Monoclinic Fe2Co5NiPd4 from first principles

This crystal was derived from Fe2Co5Ni5 (C2/m) by replacing 80% of the Ni by Pd in an ordered pattern.

How was it computed?
We optimised the atoms and lattice with plane-wave PBEsol, keeping the symmetry. We then ran the hybrid HSE06 on the result. For comparison we relaxed it with the machine-learned potential PET-OMat-S.

Computing times, on virtual CPUs of a shared Intel Xeon server
Method | k-points | One run
PBEsol | 9×9×4 | 3.9 min on 6 CPUs
r2SCAN | 9×9×4 | 8.1 min on 2 CPUs
HSE06 | 9×9×4 | 9.3 min on 16 CPUs
PET-OMat-S | n/a | under 1 s on 1 CPU
One run is the wall time to compute the 12-atom cell from scratch, at fixed geometry with those k-points, plus any analysis of its bands, orbitals and charges, which differs between methods.

HSE06 tends to make a metal's bands too wide and its moments too large, so a GGA is often nearer to measurement. Bulk Fe2Co5NiPd4 was computed with parallel spins. At its relaxed geometry under PBEsol, the lower of two antiparallel starts ends about 65 meV per magnetic atom higher, and no other order was tried.

What does the calculation predict?
Method | Formation energy (eV/atom) | Spin moment per atom (μB) | Volume per atom (Å³) | Bulk modulus (GPa)
PBEsol | 0.044 | 1.36 | 12.13 | n/a
HSE06 | n/a | 1.56 | n/a | n/a
PET-OMat-S | 0.019 | n/a | 12.69 | 143

It has no band gap in PBEsol. It has none in HSE06 either.

What is known of its stability?
At 0 K, PET-OMat-S finds no imaginary vibration in a supercell of 48 atoms. In PBEsol it is unstable against its elements.

Where are the atoms?
Monoclinic, Cm (No. 8), with a = 11.010 Å, b = 3.587 Å, c = 8.200 Å, β = 116.0°
Fe 2a (0.0900, 0, 0.756), 2a (0.9060, 0, 0.248)
Co 2a (0.0086, 0, 0.001), 2a (0.1771, 0, 0.509), 2a (0.8249, 0, 0.493), 2a (0.2498, 0, 0.254), 2a (0.7446, 0, 0.739)
Pd 2a (0.4996, 0, 0.498), 2a (0.3303, 0, 0.001), 2a (0.4179, 0, 0.752), 2a (0.5866, 0, 0.249)
Ni 2a (0.6645, 0, 0.000)